Relaxed structures: Co2MnGa

In Co2MnGa, one Mn atom in 8 was replaced by Al or W. All runs used one cell of 32 atoms, in which the atoms and the lattice relaxed.

Co2MnGa (Fm-3m), spin-polarized, relaxed in BEEF-vdW (VASP):
{"group": "Fm-3m", "cell": {"a": 5.732}, "sites": [["Co", "8c", 0.25, 0.25, 0.25], ["Ga", "4b", 0, 0, 0.5], ["Mn", "4a", 0, 0, 0]]}

Al substituting for Mn in Co2MnGa (Fm-3m), 1 in 8, spin-polarized, relaxed in PBEsol (our DFT code):
{"group": "Fm-3m", "cell": {"a": 11.275}, "sites": [["Al", "4a", 0, 0, 0], ["Co", "32f", 0.1253, 0.1253, 0.3747], ["Co", "32f", 0.1254, 0.1254, 0.1254], ["Ga", "8c", 0.25, 0.25, 0.25], ["Ga", "24e", 0, 0, 0.2518], ["Mn", "4b", 0, 0, 0.5], ["Mn", "24d", 0, 0.25, 0.25]]}

Al substituting for Mn in Co2MnGa (Fm-3m), 1 in 8, spin-polarized, relaxed in BEEF-vdW (VASP):
{"group": "Fm-3m", "cell": {"a": 11.47}, "sites": [["Al", "4a", 0, 0, 0], ["Co", "32f", 0.1249, 0.1249, 0.1249], ["Co", "32f", 0.1253, 0.1253, 0.3747], ["Ga", "8c", 0.25, 0.25, 0.25], ["Ga", "24e", 0, 0, 0.2519], ["Mn", "4b", 0, 0, 0.5], ["Mn", "24d", 0, 0.25, 0.25]]}

Al substituting for Mn in Co2MnGa (Fm-3m), 1 in 8, spin-polarized, relaxed in r2SCAN (our DFT code):
{"group": "Fm-3m", "cell": {"a": 11.368}, "sites": [["Al", "4a", 0, 0, 0], ["Co", "32f", 0.1246, 0.1246, 0.1246], ["Co", "32f", 0.1251, 0.1251, 0.3749], ["Ga", "8c", 0.25, 0.25, 0.25], ["Ga", "24e", 0, 0, 0.2519], ["Mn", "4b", 0, 0, 0.5], ["Mn", "24d", 0, 0.25, 0.25]]}

W substituting for Mn in Co2MnGa (Fm-3m), 1 in 8, spin-polarized, relaxed in PBEsol (our DFT code):
{"group": "Fm-3m", "cell": {"a": 11.328}, "sites": [["Co", "32f", 0.1248, 0.1248, 0.1248], ["Co", "32f", 0.1256, 0.1256, 0.3744], ["Ga", "8c", 0.25, 0.25, 0.25], ["Ga", "24e", 0, 0, 0.2534], ["Mn", "4b", 0, 0, 0.5], ["Mn", "24d", 0, 0.25, 0.25], ["W", "4a", 0, 0, 0]]}

W substituting for Mn in Co2MnGa (Fm-3m), 1 in 8, spin-polarized, relaxed in BEEF-vdW (VASP):
{"group": "Fm-3m", "cell": {"a": 11.522}, "sites": [["Co", "32f", 0.1245, 0.1245, 0.1245], ["Co", "32f", 0.1255, 0.1255, 0.3745], ["Ga", "8c", 0.25, 0.25, 0.25], ["Ga", "24e", 0, 0, 0.2532], ["Mn", "4b", 0, 0, 0.5], ["Mn", "24d", 0, 0.25, 0.25], ["W", "4a", 0, 0, 0]]}

W substituting for Mn in Co2MnGa (Fm-3m), 1 in 8, spin-polarized, relaxed in r2SCAN (our DFT code):
{"group": "Fm-3m", "cell": {"a": 11.409}, "sites": [["Co", "32f", 0.1243, 0.1243, 0.1243], ["Co", "32f", 0.1255, 0.1255, 0.3745], ["Ga", "8c", 0.25, 0.25, 0.25], ["Ga", "24e", 0, 0, 0.2534], ["Mn", "4b", 0, 0, 0.5], ["Mn", "24d", 0, 0.25, 0.25], ["W", "4a", 0, 0, 0]]}
